Computed properties of TiAg2In4 (P4/mmm)

TiAg2In4 was modelled from ScAg2In4 (P4/mmm) by replacing Sc by Ti.

Method
r2SCAN: meta-GGA DFT, gave the structure
PBEsol: plane-wave DFT, relaxed for itself
PET-MAD-S 1.6: machine-learned potential, relaxed for itself

Computing times, on virtual CPUs of a shared AMD EPYC server
Method | k-points | One run
r2SCAN | 8×8×5 | 47 s on 1 CPU
PBEsol | 8×8×5 | 32 s on 1 CPU
r2SCAN+rVV10 | 8×8×5 | 28 s on 1 CPU
HISS | 7×7×4 | 44 s on 4 CPUs
HSE06 | 7×7×4 | 42 s on 4 CPUs
PET-MAD-S 1.6 | n/a | under 1 s on 1 CPU
One run is the wall time to compute the 7-atom cell from scratch, at fixed geometry with those k-points, plus any analysis of its bands, orbitals and charges, which differs between methods.

The resistivity is only the part that phonons cause in a perfect, ordered crystal, by the Boltzmann equation with harmonic phonons and no thermal expansion. In tests, half of 74 compounds measured 1.1 to 2 times r2SCAN's value, or 1.2 to 2.1 times PBEsol's, in part from their defects. A quarter measured more, carbides often several times as much, and a few about a third less than was computed. The mean over directions is the inverse of the mean conductivity, and is near a polycrystal's value.

Structure
The crystal is tetragonal (P4/mmm). Its primitive cell in fractional coordinates:
a, b, c = 4.628, 4.628, 6.917 Å; α, β, γ = 90°, 90°, 90°
Ti 0 0 0
Ag 0 0 0.5
Ag 0.5 0.5 0
In 0 0.5 0.2644
In 0 0.5 0.7356
In 0.5 0 0.2644
In 0.5 0 0.7356

Properties
Formation energy (eV/atom): r2SCAN gives −0.096, PBEsol gives −0.088, PET-MAD-S 1.6 gives −0.088
Volume per atom (Å³): r2SCAN gives 21.17, PBEsol gives 20.64, PET-MAD-S 1.6 gives 21.23
Resistivity from phonons at 300 K (mean over directions), in μΩ cm: r2SCAN gives 24.0, PBEsol gives 22.3
Bulk modulus (GPa): PBEsol gives 82, PET-MAD-S 1.6 gives 72

It has no band gap in r2SCAN. It has none in HISS or HSE06 either.

Stability
At 0 K, r2SCAN finds no imaginary vibration in a supercell of 126 atoms.